Relaxed structures: ZrAlN2

Films of ZrAlN2 with (10-10) faces were cut to different thicknesses. Each has the bulk's composition, and bare surfaces. Indices refer to the conventional cell of the ordered crystal (P-3m1). The in-plane lattice was held at the bulk's, and all atoms relaxed.

The (10-10) surface of ZrAlN2 (P-3m1), 5.2 Å film, relaxed in PBE (Quantum ESPRESSO):
8
Lattice="3.0181 0 0 0 5.3917 0 0 0 17.3527" pbc="T T F"
N 0 4.738 6.828
Al 1.509 0.616 7.043
Zr 1.509 3.323 7.382
N 0 1.713 7.821
N 1.509 3.679 9.531
Zr 0 2.069 9.971
Al 0 4.775 10.31
N 1.509 0.654 10.525

The (10-10) surface of ZrAlN2 (P-3m1), 7.8 Å film, relaxed in PBE (Quantum ESPRESSO):
12
Lattice="3.0181 0 0 0 5.3917 0 0 0 19.9643" pbc="T T F"
N 0 4.313 6.719
Zr 1.509 2.971 7.308
Al 1.509 0.114 7.518
N 0 1.287 8.089
N 1.509 4.287 9.15
Al 0 0 9.982
Zr 0 2.696 9.982
N 1.509 1.105 10.814
N 0 4.105 11.875
Al 1.509 5.278 12.446
Zr 1.509 2.421 12.656
N 0 1.079 13.245

The (10-10) surface of ZrAlN2 (P-3m1), 10.4 Å film, relaxed in PBE (Quantum ESPRESSO):
16
Lattice="3.0181 0 0 0 5.3917 0 0 0 22.5759" pbc="T T F"
N 0 4.495 6.7
Zr 1.509 3.159 7.265
Al 1.509 0.292 7.536
N 0 1.537 7.844
N 1.509 4.386 9.108
Zr 0 2.745 10.011
Al 0 5.39 10.12
N 1.509 1.136 10.816
N 0 4.256 11.76
Al 1.509 0.002 12.456
Zr 1.509 2.646 12.565
N 0 1.005 13.468
N 1.509 3.855 14.732
Al 0 5.1 15.04
Zr 0 2.233 15.31
N 1.509 0.897 15.876
